Relaxed structures: Nb5C2N3

In Nb5C2N3, one C atom in 8 was replaced by B, Si or Cl. All runs used one cell of 40 atoms, in which the atoms and the lattice relaxed.

B substituting for C in Nb5C2N3 (P-6m2), 1 in 8, relaxed in PBEsol:
{"group": "P3m1", "cell": {"a": 5.956, "c": 14.271}, "sites": [["B", "1b", "1/3", "2/3", 0.8977], ["C", "1b", "1/3", "2/3", 0.103], ["C", "3d", 0.333, 0.1665, 0.1038], ["C", "3d", 0.3337, 0.1668, 0.8972], ["N", "1b", "1/3", "2/3", 0.3038], ["N", "1b", "1/3", "2/3", 0.4997], ["N", "1b", "1/3", "2/3", 0.6957], ["N", "3d", 0.3319, 0.1659, 0.6955], ["N", "3d", 0.3331, 0.1665, 0.3036], ["N", "3d", 0.3335, 0.1667, 0.4998], ["Nb", "1a", 0, 0, 0.2003], ["Nb", "1a", 0, 0, 0.4002], ["Nb", "1a", 0, 0, 0.5994], ["Nb", "1a", 0, 0, 0.8002], ["Nb", "1a", 0, 0, 0.9992], ["Nb", "3d", 0.0003, 0.5002, 0.5994], ["Nb", "3d", 0.0012, 0.5006, 0.2], ["Nb", "3d", 0.5001, 0.0001, 0.4003], ["Nb", "3d", 0.5017, 0.0033, 0.7994], ["Nb", "3d", 0.5019, 0.0038, 0.0012]]}

B substituting for C in Nb5C2N3 (P-6m2), 1 in 8, relaxed in r2SCAN:
{"group": "P3m1", "cell": {"a": 6.001, "c": 14.348}, "sites": [["B", "1b", "1/3", "2/3", 0.8977], ["C", "1b", "1/3", "2/3", 0.1032], ["C", "3d", 0.333, 0.1665, 0.1038], ["C", "3d", 0.3335, 0.1668, 0.8971], ["N", "1b", "1/3", "2/3", 0.3038], ["N", "1b", "1/3", "2/3", 0.4997], ["N", "1b", "1/3", "2/3", 0.6955], ["N", "3d", 0.3317, 0.1658, 0.6955], ["N", "3d", 0.3331, 0.1666, 0.3036], ["N", "3d", 0.3334, 0.1667, 0.4998], ["Nb", "1a", 0, 0, 0.1997], ["Nb", "1a", 0, 0, 0.4001], ["Nb", "1a", 0, 0, 0.5995], ["Nb", "1a", 0, 0, 0.8007], ["Nb", "1a", 0, 0, 0.9993], ["Nb", "3d", 0.0004, 0.5002, 0.5995], ["Nb", "3d", 0.0014, 0.5007, 0.1995], ["Nb", "3d", 0.5001, 0.0001, 0.4002], ["Nb", "3d", 0.5015, 0.003, 0.8001], ["Nb", "3d", 0.502, 0.0039, 0.001]]}

Si substituting for C in Nb5C2N3 (P-6m2), 1 in 8, relaxed in PBEsol:
{"group": "P3m1", "cell": {"a": 5.983, "c": 14.412}, "sites": [["C", "1b", "1/3", "2/3", 0.1054], ["C", "3d", 0.3316, 0.1658, 0.107], ["C", "3d", 0.3322, 0.1661, 0.8969], ["N", "1b", "1/3", "2/3", 0.305], ["N", "1b", "1/3", "2/3", 0.4985], ["N", "1b", "1/3", "2/3", 0.6922], ["N", "3d", 0.3311, 0.1656, 0.6924], ["N", "3d", 0.3324, 0.1662, 0.3046], ["N", "3d", 0.3328, 0.1664, 0.4988], ["Nb", "1a", 0, 0, 0.2017], ["Nb", "1a", 0, 0, 0.4002], ["Nb", "1a", 0, 0, 0.5979], ["Nb", "1a", 0, 0, 0.8], ["Nb", "1a", 0, 0, 0.9989], ["Nb", "3d", 0.0012, 0.5006, 0.597], ["Nb", "3d", 0.0023, 0.5011, 0.2025], ["Nb", "3d", 0.5001, 0.0003, 0.4003], ["Nb", "3d", 0.5087, 0.0174, 0.7936], ["Nb", "3d", 0.509, 0.0179, 0.0073], ["Si", "1b", "1/3", "2/3", 0.8993]]}

Si substituting for C in Nb5C2N3 (P-6m2), 1 in 8, relaxed in r2SCAN:
{"group": "P3m1", "cell": {"a": 6.03, "c": 14.486}, "sites": [["C", "1b", "1/3", "2/3", 0.1058], ["C", "3d", 0.3317, 0.1659, 0.8968], ["C", "3d", 0.3317, 0.1659, 0.1069], ["N", "1b", "1/3", "2/3", 0.305], ["N", "1b", "1/3", "2/3", 0.4985], ["N", "1b", "1/3", "2/3", 0.6916], ["N", "3d", 0.3312, 0.1656, 0.6926], ["N", "3d", 0.3324, 0.1662, 0.3046], ["N", "3d", 0.3327, 0.1663, 0.4988], ["Nb", "1a", 0, 0, 0.2009], ["Nb", "1a", 0, 0, 0.4001], ["Nb", "1a", 0, 0, 0.5981], ["Nb", "1a", 0, 0, 0.8007], ["Nb", "1a", 0, 0, 0.9989], ["Nb", "3d", 0.0013, 0.5007, 0.5971], ["Nb", "3d", 0.0028, 0.5014, 0.2019], ["Nb", "3d", 0.5001, 0.0003, 0.4002], ["Nb", "3d", 0.5088, 0.0176, 0.7944], ["Nb", "3d", 0.5094, 0.0187, 0.0069], ["Si", "1b", "1/3", "2/3", 0.8995]]}

Cl substituting for C in Nb5C2N3 (P-6m2), 1 in 8, relaxed in PBEsol:
{"group": "P3m1", "cell": {"a": 5.96, "c": 14.409}, "sites": [["C", "1b", "1/3", "2/3", 0.1038], ["C", "3d", 0.3326, 0.1663, 0.1052], ["C", "3d", 0.3336, 0.1668, 0.8972], ["Cl", "1b", "1/3", "2/3", 0.8988], ["N", "1b", "1/3", "2/3", 0.3043], ["N", "1b", "1/3", "2/3", 0.4989], ["N", "1b", "1/3", "2/3", 0.6942], ["N", "3d", 0.3325, 0.1663, 0.499], ["N", "3d", 0.3326, 0.1663, 0.3041], ["N", "3d", 0.3335, 0.1668, 0.6942], ["Nb", "1a", 0, 0, 0.0003], ["Nb", "1a", 0, 0, 0.2016], ["Nb", "1a", 0, 0, 0.4001], ["Nb", "1a", 0, 0, 0.5977], ["Nb", "1a", 0, 0, 0.7995], ["Nb", "3d", 0.0008, 0.5004, 0.2023], ["Nb", "3d", 0.0012, 0.5006, 0.5972], ["Nb", "3d", 0.5001, 0.0001, 0.4002], ["Nb", "3d", 0.5076, 0.0152, 0.0068], ["Nb", "3d", 0.5081, 0.0162, 0.794]]}

Cl substituting for C in Nb5C2N3 (P-6m2), 1 in 8, relaxed in r2SCAN:
{"group": "P3m1", "cell": {"a": 6.005, "c": 14.504}, "sites": [["C", "1b", "1/3", "2/3", 0.1041], ["C", "3d", 0.333, 0.1665, 0.1054], ["C", "3d", 0.3331, 0.1666, 0.8972], ["Cl", "1b", "1/3", "2/3", 0.8987], ["N", "1b", "1/3", "2/3", 0.3043], ["N", "1b", "1/3", "2/3", 0.4988], ["N", "1b", "1/3", "2/3", 0.6938], ["N", "3d", 0.3324, 0.1662, 0.3042], ["N", "3d", 0.3324, 0.1662, 0.4989], ["N", "3d", 0.3339, 0.167, 0.6943], ["Nb", "1a", 0, 0, 0.0002], ["Nb", "1a", 0, 0, 0.2012], ["Nb", "1a", 0, 0, 0.4], ["Nb", "1a", 0, 0, 0.5977], ["Nb", "1a", 0, 0, 0.8], ["Nb", "3d", 0.001, 0.5005, 0.2021], ["Nb", "3d", 0.0013, 0.5007, 0.5971], ["Nb", "3d", 0.5001, 0.0002, 0.4001], ["Nb", "3d", 0.5082, 0.0164, 0.0073], ["Nb", "3d", 0.5087, 0.0174, 0.7939]]}
